Relaxed structures: Ga2Al3P4As

One point defect at a time was put into Ga2Al3P4As: Al vacancy (site 1 of 3); As-on-Al antisite (site 2 of 3). The perfect cell has 30 atoms. Its lattice was held, and the atoms relaxed.

Ga2Al3P4As (Imm2), relaxed in PBEsol (VASP):
{"group": "Imm2", "cell": {"a": 3.89, "b": 3.89, "c": 27.472}, "sites": [["Al", "2a", 0, 0, 0.1981], ["Al", "2a", 0, 0, 0.4033], ["Al", "2a", 0, 0, 0.7971], ["As", "2b", 0, 0.5, 0.8502], ["Ga", "2a", 0, 0, 0.0019], ["Ga", "2a", 0, 0, 0.5997], ["P", "2b", 0, 0.5, 0.0508], ["P", "2b", 0, 0.5, 0.2475], ["P", "2b", 0, 0.5, 0.4527], ["P", "2b", 0, 0.5, 0.6488]]}

A neutral Al vacancy (site 1 of 3) in Ga2Al3P4As (Imm2), 30-atom cell, relaxed in r2SCAN (VASP):
29
Lattice="3.8934 3.8938 0 7.7868 -3.8938 0 -1.9467 -1.9469 -13.7493" pbc="T T T"
Ga 1.922 -1.947 -13.744
Ga 5.865 -1.947 -13.744
P 5.842 -3.886 -12.367
P 1.944 -0.008 -12.367
P 5.84 0 -12.362
Ga 3.901 -3.892 -11.019
Ga 0 0 -11.012
Ga 3.886 -0.002 -11.019
P 3.893 -1.947 -9.652
P -0.001 -1.953 -9.649
P 7.788 -1.941 -9.649
Al 1.948 -1.956 -8.291
Al 5.839 -1.937 -8.291
Al 1.947 1.947 -8.284
P 5.849 -3.88 -6.938
P 1.938 -0.014 -6.938
P 5.84 0 -6.912
Al 3.869 0.027 -5.555
Al 7.812 -0.027 -5.555
Al 0 0 -5.535
As 3.893 -1.947 -4.119
As 7.977 -1.949 -4.065
As 3.703 1.949 -4.065
Al 5.927 -1.974 -2.67
Al 5.753 1.974 -2.67
P 1.939 0.004 -1.329
P 5.84 0 -1.316
P 9.741 -0.004 -1.329
Ga 0 0 -0.01

A neutral Al vacancy (site 1 of 3) in Ga2Al3P4As (Imm2), 30-atom cell, relaxed in PBEsol (VASP):
29
Lattice="3.89 3.8904 0 7.78 -3.8904 0 -1.945 -1.9452 -13.7359" pbc="T T T"
P 5.836 -3.883 -12.37
P 1.944 -0.007 -12.37
P 5.835 0 -12.367
Ga 3.897 -3.885 -11.021
Ga 0 0 -11.012
Ga 3.883 -0.005 -11.021
P 3.89 -1.945 -9.653
P 0 -1.955 -9.65
P 7.78 -1.935 -9.65
Al 1.948 -1.961 -8.282
Al 5.832 -1.93 -8.282
Al 1.945 1.945 -8.274
P 5.851 -3.871 -6.924
P 1.929 -0.019 -6.924
P 5.835 0 -6.884
Al 0 0 -5.502
Al 3.856 0.046 -5.532
Al 7.814 -0.046 -5.532
As 3.89 -1.945 -4.1
As 8.098 -1.954 -3.996
As 3.572 1.954 -3.996
Al 5.951 -1.985 -2.664
Al 5.719 1.985 -2.664
P 9.741 -0.066 -1.369
P 1.929 0.066 -1.369
P 5.835 0 -1.319
Ga 0 0 -0.025
Ga 3.851 -0.001 -0.013
Ga 7.819 0.001 -0.013

A neutral As-on-Al antisite (site 2 of 3) in Ga2Al3P4As (Imm2), 30-atom cell, relaxed in r2SCAN (VASP):
30
Lattice="3.8934 3.8938 0 7.7868 -3.8938 0 -1.9467 -1.9469 -13.7493" pbc="T T T"
Ga 1.947 -1.947 -13.693
Ga 5.842 -1.942 -13.687
Ga 1.945 1.942 -13.687
P 5.84 -3.894 -12.353
P 1.95 -0.007 -12.353
P 5.837 0.007 -12.353
Ga 3.89 -3.887 -11.014
Ga 0.004 -0.007 -11.014
Ga 3.893 0 -11.013
P -0.01 -1.955 -9.661
P 3.903 -1.939 -9.661
P 7.787 -1.947 -9.681
Al 5.856 -1.96 -8.322
Al 1.947 -1.947 -8.34
Al 9.717 -1.934 -8.322
P 1.818 -0.001 -7.026
P 5.969 0.001 -7.026
P 5.84 -3.894 -6.946
Al 7.763 -3.888 -5.587
As 3.893 0 -5.587
Al 7.81 -0.006 -5.587
As 7.787 -1.947 -4.123
As 3.896 -2.032 -4.035
As 3.891 2.032 -4.035
Al 5.867 -1.948 -2.637
Al 9.707 -1.946 -2.637
Al 5.84 1.947 -2.611
P 1.947 0.007 -1.291
P 5.84 -0.007 -1.291
P 9.733 0 -1.292

A neutral As-on-Al antisite (site 2 of 3) in Ga2Al3P4As (Imm2), 30-atom cell, relaxed in PBEsol (VASP):
30
Lattice="3.89 3.8904 0 7.78 -3.8904 0 -1.945 -1.9452 -13.7359" pbc="T T T"
Ga 1.945 -1.945 -13.674
Ga 5.837 -1.94 -13.669
Ga 1.943 1.94 -13.669
P 5.835 -3.89 -12.34
P 1.949 -0.007 -12.34
P 5.831 0.007 -12.34
Ga 3.886 -3.883 -11.006
Ga 0.004 -0.007 -11.006
Ga 3.89 0 -11.004
P -0.009 -1.952 -9.66
P 3.899 -1.939 -9.66
P 7.78 -1.945 -9.679
Al 5.85 -1.959 -8.319
Al 1.945 -1.945 -8.337
Al 9.71 -1.931 -8.319
P 1.83 0 -7.018
P 5.95 0 -7.018
P 5.835 -3.89 -6.945
Al 7.759 -3.886 -5.586
As 3.89 0 -5.586
Al 7.801 -0.004 -5.586
As 7.78 -1.945 -4.118
As 3.893 -2.024 -4.034
As 3.887 2.024 -4.034
Al 5.862 -1.946 -2.627
Al 9.698 -1.945 -2.627
Al 5.835 1.945 -2.602
P 1.945 0.006 -1.279
P 5.835 -0.006 -1.279
P 9.725 0 -1.281
